Computed properties of CsKAg2F6 (I422)

CsKAg2F6 was derived from RbAgF3 (I4/mcm) by replacing Rb by Cs, then replacing 50% of the Cs by K in an ordered pattern.

Method
Structure relaxed by r2SCAN in the program VASP. Relaxed separately: PBEsol (VASP).

Computing times, on virtual CPUs of a shared Intel Xeon server
Method | k-points | One run
r2SCAN (VASP) | 7×7×7 | not given
r2SCAN (GPAW) | 7×7×7 | 2.5 min on 8 CPUs
PBEsol (VASP) | 7×7×7 | not given
rSCAN (Quantum ESPRESSO) | 7×7×7 | not given
One run is the wall time to compute the 10-atom cell from scratch, at fixed geometry with those k-points, plus any analysis of its bands, orbitals and charges, which differs between methods.

The density of states is a broadened average over interpolated bands, and can be 20% or more from the value at the Fermi level itself.

Structure
data_CsKAg2F6
_symmetry_space_group_name_H-M 'I422'
_symmetry_Int_Tables_number 97
_cell_length_a 6.204
_cell_length_b 6.204
_cell_length_c 8.702
_cell_angle_alpha 90
_cell_angle_beta 90
_cell_angle_gamma 90
loop_
_atom_site_label
_atom_site_fract_x
_atom_site_fract_y
_atom_site_fract_z
F1 0.242 0.258 0.25
F2 0 0.5 0
K1 0 0 0
Cs1 0 0 0.5
Ag1 0 0.5 0.25

Properties
Property | r2SCAN | PBEsol
Formation energy (eV/atom) | −2.076 | −1.871
Volume per atom (Å³) | 16.75 | 16.50
Density of states within 0.4 eV of E_F (states/eV per atom) | 0.26 | 0.26

It has no band gap in r2SCAN, and the states at the Fermi level are mainly Ag d and F p.

Stability
Local-orbital LDA in the program CP2K and the machine-learned potential SevenNet-l3i5 relax the crystal into a higher symmetry, or very nearly so.